Orthorhombic In3P2As from first principles

The starting structure is that of InP (F-43m), with 1/3 of the P replaced by As in one ordered arrangement.

Method
Structure relaxed by r2SCAN in the program VASP. Also run on that structure: the hybrid PBE0 (VASP). Relaxed separately: PBEsol (VASP) and the machine-learned potential PET-OMat-S+D3(BJ).

Computing times, on virtual CPUs of a shared Intel Xeon server
Method | k-points | One run
r2SCAN (VASP) | 6×2×5 | not given
r2SCAN (GPAW) | 6×2×5 | 2.9 min on 8 CPUs
PBEsol (VASP) | 6×2×5 | not given
mBJ (VASP) | 6×2×5 | not given
PBE0 (VASP) | 4×1×3 | not given
PET-OMat-S+D3(BJ) | n/a | under 1 s on 1 CPU
One run is the wall time to compute the 12-atom cell from scratch, at fixed geometry with those k-points, plus any analysis of its bands, orbitals and charges, which differs between methods.

The formation energy's elemental references include orthorhombic P.

Structure
The crystal is orthorhombic (Pmm2). Its primitive cell in extended XYZ format, in Å:
12
Lattice="4.2244 0 0 0 12.6775 0 0 0 5.9648" pbc="T T T"
P 0 6.339 1.492
P 2.112 8.415 4.47
P 2.112 0 4.479
P 2.112 4.263 4.47
As 0 2.141 1.49
As 0 10.536 1.49
In 0 8.389 5.933
In 0 0 5.933
In 2.112 2.127 3.044
In 0 4.289 5.933
In 2.112 6.339 2.955
In 2.112 10.551 3.044

Stability
At 0 K, PET-OMat-S+D3(BJ) finds no imaginary vibration in a supercell of 48 atoms.

Properties
Property | Method and value
Band gap (eV) | r2SCAN gives 0.66, PBE0 gives 1.65, PBEsol gives 0.20
Formation energy (eV/atom) | r2SCAN gives −0.373, PBEsol gives −0.194, PET-OMat-S+D3(BJ) gives −0.175
Volume per atom (Å³) | r2SCAN gives 26.62, PBEsol gives 26.30, PET-OMat-S+D3(BJ) gives 26.54
Bulk modulus (GPa) | PET-OMat-S+D3(BJ) gives 61
Harmonic-mean electron mass (m_e) | r2SCAN gives 0.050
Harmonic-mean hole mass (m_e) | r2SCAN gives 0.13

In r2SCAN the gap is direct; the valence edge is mainly As p and P p; the conduction edge is mainly In s and P s.